Magnetic moments of Zr3Cr3Si5Sn (Immm)

The starting structure is that of ZrMnSi2 (Immm), with Mn replaced by Cr, and the Si on one of its sites replaced by Sn.

Method
VASP relaxed the atoms and the lattice in PBE, with PBE PAW potentials (Si, Cr_pv, Zr_sv, Sn_d), a 520 eV cutoff, Gaussian smearing of 0.1 eV and 5×5×5 k-points along the computed cell's own vectors. The spins are collinear and spin–orbit coupling is left out, so no moment has an orbital part. An atom's moment is the part within a sphere round it, so the atoms' moments needn't add up to the cell's.

Computing times, on virtual CPUs of a shared Intel Xeon server
Method | k-points | Work | Runs | Total CPU time
PBE (VASP) | 5×5×5 | 1 cell of 24 atoms, relaxed | 5 | 9.4 h
A total includes any relaxation, mostly from another method's geometry, and further runs for band edges, spin states, other properties or references, whose cells and meshes can differ.

The PBE formation energy is against the pure elements, each relaxed by the same method, and has no fitted corrections. In a test on known compounds, such values lay typically 0.05 eV per atom from measured enthalpies, and over 0.18 in one case of ten. It doesn't show whether the crystal is stable against other compounds.

Results
Net spin moment of the 24-atom cell: PBE gives 0.01 μB
Formation energy: PBE gives −0.490 eV/atom
Volume: PBE gives 15.67 Å³ per atom

In PBE the state given has no atom with a moment of 0.1 μB or more, and no gap or one of under 0.1 eV. Its spins started with sizes of 3 μB on Cr. The crystal was first relaxed from a start with parallel spins, and two other patterns of signs were then tried at that geometry. Both ended with much the same moments as the first. An order that wasn't tried may lie lower. The relaxation kept the symmetry of the atoms and their starting spins. Any distortions of under 0.02 Å were then averaged out.

Structure
The crystal is orthorhombic, Immm (No. 71), with a = 5.264 Å, b = 8.171 Å, c = 17.493 Å. These and the sites are of the conventional cell, and the computed one has 24 atoms.

Element | Site | Position | Spin moment in PBE (μB)
Si | 4f | 0.2346, 1/2, 0 | 0.00
Si | 4i | 0, 0, 0.2012 | 0.00
Si | 4j | 0, 1/2, 0.2138 | 0.00
Si | 8l | 0, 0.3463, 0.3627 | 0.00
Cr | 8k | 1/4, 1/4, 1/4 | 0.00
Cr | 4h | 0, 0.2324, 1/2 | 0.00
Zr | 8l | 0, 0.2701, 0.0988 | 0.00
Zr | 4i | 0, 0, 0.3589 | 0.00
Sn | 4e | 0.2455, 0, 0 | 0.00